Monoclinic SrMgZnN2 from first principles

This crystal was derived from SrMg2N2 (P-3m1) by making a 1 + 1 superlattice of Mg and Zn (11-20) planes (on the ordered crystal's own axes).

PBE: plane-wave DFT (Quantum ESPRESSO), gave the structure
HSE06@PBE: hybrid DFT (GPAW), at the PBE geometry
PET-OMat-S: machine-learned potential, relaxed for itself
GLLB-SC: DFT with a model potential (GPAW), at the PBE geometry

Computing times, on virtual CPUs of a shared server
Method | k-points | One run
PBE (Quantum ESPRESSO) | 7×4×4 | not given
GLLB-SC (GPAW) | 7×4×4 | 97 s on 6 CPUs
HSE06@PBE (GPAW) | 4×2×2 | 4 min on 2 CPUs
PET-OMat-S | n/a | under 1 s on 1 CPU
One run is the wall time to compute the 10-atom cell from scratch, at fixed geometry with those k-points, plus any analysis of its bands, orbitals and charges, which differs between methods.

Property | Method and value
Band gap (eV) | PBE gives 1.04, HSE06@PBE gives 2.14, GLLB-SC gives 2.35
Formation energy (eV/atom) | PBE gives −0.503, PET-OMat-S gives −0.548
Volume per atom (Å³) | PBE gives 14.19, PET-OMat-S gives 14.24
Bulk modulus (GPa) | PET-OMat-S gives 100
Harmonic-mean electron mass (m_e) | PBE gives 0.142, GLLB-SC gives 0.198
Harmonic-mean hole mass (m_e) | PBE gives 0.36, GLLB-SC gives 0.47

In PBE the gap is direct in this ordered cell; the valence edge is mainly N p.

At 0 K, PET-OMat-S finds no imaginary vibration in a supercell of 80 atoms.

Monoclinic, P2/m (No. 10), with a = 6.208 Å, b = 3.596 Å, c = 6.354 Å, β = 90.2°
N 2m (0.668, 0, 0.227), 2n (0.165, 1/2, 0.222)
Zn 2m (0.341, 0, 0.140)
Mg 2n (0.824, 1/2, 0.121)
Sr 1c (0, 0, 1/2), 1h (1/2, 1/2, 1/2)